Hexagonal Zr4AsC2S from first principles

Zr4AsC2S was built from Zr4AsN2S (P-6m2) by replacing N by C.

r2SCAN: meta-GGA DFT (our DFT code), gave the structure
PBEsol: plane-wave DFT (our DFT code), relaxed for itself
MACE-MPA-0: machine-learned potential, relaxed for itself

Computing times, on virtual CPUs of a shared Intel Xeon server
Method | k-points | One run
r2SCAN (our DFT code) | 13×13×3 | 1.8 min on 1 CPU
PBEsol (our DFT code) | 13×13×3 | 59 s on 1 CPU
revTPSS (VASP) | 13×13×3 | not given
mBEEF (VASP) | 13×13×3 | not given
HSE06 (our DFT code) | 11×11×3 | 90 s on 6 CPUs
HSEsol (our DFT code) | 11×11×3 | 93 s on 6 CPUs
MACE-MPA-0 | n/a | under 1 s on 1 CPU
One run is the wall time to compute the 8-atom cell from scratch, at fixed geometry with those k-points, plus any analysis of its bands, orbitals and charges, which differs between methods.

The formation energy's elemental references include diamond-cubic C and the S8 molecule. The resistivity is only the part that phonons cause in a perfect, ordered crystal, by the Boltzmann equation with harmonic phonons and no thermal expansion. In tests, half of 74 compounds measured 1.1 to 2 times r2SCAN's value, or 1.2 to 2.1 times PBEsol's, in part from their defects. A quarter measured more, carbides often several times as much, and a few about a third less than was computed. The mean over directions is the inverse of the mean conductivity, and is near a polycrystal's value.

data_Zr4AsC2S
_symmetry_space_group_name_H-M 'P-6m2'
_symmetry_Int_Tables_number 187
_cell_length_a 3.453
_cell_length_b 3.453
_cell_length_c 12.389
_cell_angle_alpha 90
_cell_angle_beta 90
_cell_angle_gamma 120
loop_
_atom_site_label
_atom_site_fract_x
_atom_site_fract_y
_atom_site_fract_z
C1 0.3333 0.6667 0.2549
S1 0 0 0.5
As1 0.6667 0.3333 0
Zr1 0.6667 0.3333 0.3532
Zr2 0 0 0.1531

At 0 K, r2SCAN finds no imaginary vibration in a supercell of 256 atoms.

Property | r2SCAN | PBEsol | MACE-MPA-0
Formation energy (eV/atom) | −1.384 | −1.286 | −1.182
Volume per atom (Å³) | 15.99 | 15.51 | 15.98
Resistivity from phonons at 300 K (mean over directions), in μΩ cm | 32.3 | 30.3 | n/a
Bulk modulus (GPa) | n/a | 177 | 157

It has no band gap in r2SCAN, and the states at the Fermi level are mainly Zr d. It has none in HSE06 or HSEsol either.